ScAu2Ga (Fm-3m)

ScAu2Ga was modelled from ScCu2Ga (Fm-3m) by replacing Cu by Au.

Our DFT code relaxed the cell in r2SCAN, with our DFT code's soft PAW datasets, plane waves to 500 eV, Gaussian smearing of 0.1 eV. A copy was also relaxed with PBEsol (our DFT code).

Computing times, on virtual CPUs of a shared AMD EPYC server
Method | k-points | One run
r2SCAN (our DFT code) | 10×10×10 | 28 s on 1 CPU
PBEsol (our DFT code) | 10×10×10 | 20 s on 1 CPU
r2SCAN+SOC (VASP) | 10×10×10 | not given
HSE06 (our DFT code) | 8×8×8 | 24 s on 4 CPUs
HISS (our DFT code) | 8×8×8 | 27 s on 4 CPUs
One run is the wall time to compute the 4-atom cell from scratch, at fixed geometry with those k-points, plus any analysis of its bands, orbitals and charges, which differs between methods.

The plasma energy is the unscreened one, from the bands' slopes on the Fermi surface, which was sampled on a fine grid of its own, and not on the k-mesh. It is not the plasmon's energy, which is shifted by transitions between bands. Among metals that have been measured, Drude fits to optical data mostly come within 10% of such values for simple and noble metals. They are up to about 40% lower for transition metals and their compounds, and lower still for strongly correlated ones. Spin-orbit coupling can matter with Au: in tests on metals with 5d elements, it lowered the plasma energy by 5% typically and 17% at most. The product ρλ of resistivity and mean free path follows from the Fermi surface alone, which was sampled on a fine grid of its own, and not on the k-mesh. It assumes one mean free path λ for all electrons, and gives neither ρ nor λ by itself. The smaller it is, the less resistivity a thin film's or wire's surfaces add. As a guide to real films it is rough: among metals that have been measured, fits to resistivity against thickness match it for some, and are larger for most, at times tenfold. Spin-orbit coupling can matter with Au: in tests on W and Pt, it raised ρλ by 10 to 25%.

data_ScAu2Ga
_symmetry_space_group_name_H-M 'Fm-3m'
_symmetry_Int_Tables_number 225
_cell_length_a 6.566
_cell_length_b 6.566
_cell_length_c 6.566
_cell_angle_alpha 90
_cell_angle_beta 90
_cell_angle_gamma 90
loop_
_atom_site_label
_atom_site_fract_x
_atom_site_fract_y
_atom_site_fract_z
Sc1 0 0 0
Au1 0.25 0.25 0.25
Ga1 0 0 0.5

Formation energy (eV/atom): r2SCAN gives −0.643, PBEsol gives −0.649
Volume per atom (Å³): r2SCAN gives 17.69, PBEsol gives 17.32
Drude plasma energy (mean over directions), in eV: r2SCAN gives 6.42, PBEsol gives 6.30
Resistivity times mean free path, ρλ (mean over directions), in 10⁻¹⁶ Ω m²: r2SCAN gives 10.50, PBEsol gives 10.32

It has no band gap in r2SCAN, and the states at the Fermi level are mainly Sc d and Ga p. It has none in HSE06 or HISS either.

At 0 K, PBEsol finds no imaginary vibration at the zone centre, though the machine-learned potential PET-OMAD-S finds it unstable, with imaginary vibration in a supercell of 32 atoms (down to 31i cm⁻¹).